Relaxed structures: LuSBr

In LuSBr, one S atom in 8 was replaced by Se or I. All runs used one cell of 24 atoms, in which the atoms and the lattice relaxed.

Se substituting for S in LuSBr (Pmmn), 1 in 8, relaxed in r2SCAN+D3(BJ):
{"group": "Fmm2", "cell": {"a": 10.587, "b": 15.746, "c": 16.039}, "sites": [["Br", "4a", 0, 0, 0.0642], ["Br", "4a", 0, 0, 0.5621], ["Br", "8c", 0, 0.2499, 0.5621], ["Br", "16e", 0.2448, 0.1258, 0.937], ["Lu", "8b", 0.25, 0.25, 0.3166], ["Lu", "8c", 0, 0.1254, 0.6812], ["Lu", "8c", 0, 0.1261, 0.1824], ["Lu", "8d", 0.244, 0, 0.8181], ["S", "4a", 0, 0, 0.794], ["S", "8c", 0, 0.2495, 0.7951], ["S", "16e", 0.2497, 0.1248, 0.704], ["Se", "4a", 0, 0, 0.305]]}

Se substituting for S in LuSBr (Pmmn), 1 in 8, relaxed in rVV10:
{"group": "Fmm2", "cell": {"a": 10.696, "b": 15.928, "c": 15.857}, "sites": [["Br", "4a", 0, 0, 0.4424], ["Br", "4a", 0, 0, 0.9403], ["Br", "8c", 0, 0.2498, 0.4425], ["Br", "16e", 0.2452, 0.1258, 0.0585], ["Lu", "8b", 0.25, 0.25, 0.1819], ["Lu", "8c", 0, 0.1254, 0.3204], ["Lu", "8c", 0, 0.1261, 0.8192], ["Lu", "8d", 0.2436, 0, 0.1803], ["S", "4a", 0, 0, 0.205], ["S", "8c", 0, 0.2495, 0.2039], ["S", "16e", 0.2497, 0.1248, 0.297], ["Se", "4a", 0, 0, 0.6933]]}

Se substituting for S in LuSBr (Pmmn), 1 in 8, relaxed in r2SCAN+rVV10:
{"group": "Fmm2", "cell": {"a": 10.592, "b": 15.737, "c": 15.95}, "sites": [["Br", "4a", 0, 0, 0.0633], ["Br", "4a", 0, 0, 0.5613], ["Br", "8c", 0, 0.2499, 0.5613], ["Br", "16e", 0.245, 0.1258, 0.9378], ["Lu", "8b", 0.25, 0.25, 0.3168], ["Lu", "8c", 0, 0.1254, 0.681], ["Lu", "8c", 0, 0.1261, 0.1822], ["Lu", "8d", 0.2441, 0, 0.8182], ["S", "4a", 0, 0, 0.7946], ["S", "8c", 0, 0.2495, 0.7957], ["S", "16e", 0.2497, 0.1248, 0.7034], ["Se", "4a", 0, 0, 0.3056]]}

I substituting for S in LuSBr (Pmmn), 1 in 8, relaxed in r2SCAN+D3(BJ):
{"group": "Fmm2", "cell": {"a": 10.766, "b": 15.686, "c": 15.891}, "sites": [["Br", "4a", 0, 0, 0.069], ["Br", "4a", 0, 0, 0.5634], ["Br", "8c", 0, 0.2478, 0.5599], ["Br", "16e", 0.2396, 0.1257, 0.9351], ["I", "4a", 0, 0, 0.3298], ["Lu", "8b", 0.25, 0.25, 0.3122], ["Lu", "8c", 0, 0.1254, 0.6837], ["Lu", "8c", 0, 0.1321, 0.181], ["Lu", "8d", 0.2313, 0, 0.8132], ["S", "4a", 0, 0, 0.7991], ["S", "8c", 0, 0.2497, 0.799], ["S", "16e", 0.249, 0.1243, 0.2001]]}

I substituting for S in LuSBr (Pmmn), 1 in 8, relaxed in rVV10:
{"group": "Fmm2", "cell": {"a": 10.88, "b": 15.862, "c": 15.755}, "sites": [["Br", "4a", 0, 0, 0.4396], ["Br", "4a", 0, 0, 0.9354], ["Br", "8c", 0, 0.2473, 0.4446], ["Br", "16e", 0.2407, 0.1256, 0.0607], ["I", "4a", 0, 0, 0.6696], ["Lu", "8b", 0.25, 0.25, 0.1865], ["Lu", "8c", 0, 0.1257, 0.3172], ["Lu", "8c", 0, 0.1324, 0.8211], ["Lu", "8d", 0.231, 0, 0.1855], ["S", "4a", 0, 0, 0.1994], ["S", "8c", 0, 0.25, 0.2], ["S", "16e", 0.249, 0.1244, 0.8009]]}

I substituting for S in LuSBr (Pmmn), 1 in 8, relaxed in r2SCAN+rVV10:
{"group": "Fmm2", "cell": {"a": 10.767, "b": 15.675, "c": 15.811}, "sites": [["Br", "4a", 0, 0, 0.068], ["Br", "4a", 0, 0, 0.5629], ["Br", "8c", 0, 0.2477, 0.559], ["Br", "16e", 0.2401, 0.1255, 0.9359], ["I", "4a", 0, 0, 0.3298], ["Lu", "8b", 0.25, 0.25, 0.3125], ["Lu", "8c", 0, 0.1255, 0.6837], ["Lu", "8c", 0, 0.1321, 0.1808], ["Lu", "8d", 0.2314, 0, 0.8132], ["S", "4a", 0, 0, 0.7998], ["S", "8c", 0, 0.2498, 0.7996], ["S", "16e", 0.2491, 0.1244, 0.1996]]}
